Relaxed structures: SnGeTe2

Biaxial strain was applied to SnGeTe2 in the (010) plane. Positive strain is tensile. Indices refer to the conventional cell of the ordered crystal (Pmn21). The atoms and the rest of the lattice relaxed, so that the only stress is the imposed one.

SnGeTe2 (Pmn21), -0.75% biaxial strain in the (010) plane, relaxed in rVV10:
{"group": "Pmn2_1", "cell": {"a": 4.364, "b": 12.296, "c": 4.717}, "sites": [["Ge", "2a", 0, 0.1185, 0.3808], ["Sn", "2a", 0, 0.6313, 0.0927], ["Te", "2a", 0, 0.3864, 0.0384], ["Te", "2a", 0, 0.8936, 0.4881]]}

SnGeTe2 (Pmn21), -1.5% biaxial strain in the (010) plane, relaxed in rVV10:
{"group": "Pmn2_1", "cell": {"a": 4.331, "b": 12.333, "c": 4.682}, "sites": [["Ge", "2a", 0, 0.118, 0.3827], ["Sn", "2a", 0, 0.6318, 0.0904], ["Te", "2a", 0, 0.387, 0.0418], ["Te", "2a", 0, 0.8932, 0.4851]]}

SnGeTe2 (Pmn21), -2.25% biaxial strain in the (010) plane, relaxed in rVV10:
{"group": "Pmn2_1", "cell": {"a": 4.298, "b": 12.364, "c": 4.646}, "sites": [["Ge", "2a", 0, 0.1178, 0.3858], ["Sn", "2a", 0, 0.6333, 0.0871], ["Te", "2a", 0, 0.3883, 0.0435], ["Te", "2a", 0, 0.893, 0.4836]]}

SnGeTe2 (Pmn21), -2.25% biaxial strain in the (010) plane, other dimensions held, relaxed in rVV10:
{"group": "Pmn2_1", "cell": {"a": 4.298, "b": 12.246, "c": 4.646}, "sites": [["Ge", "2a", 0, 0.1201, 0.3905], ["Sn", "2a", 0, 0.6355, 0.0825], ["Te", "2a", 0, 0.3888, 0.0372], ["Te", "2a", 0, 0.8935, 0.4898]]}
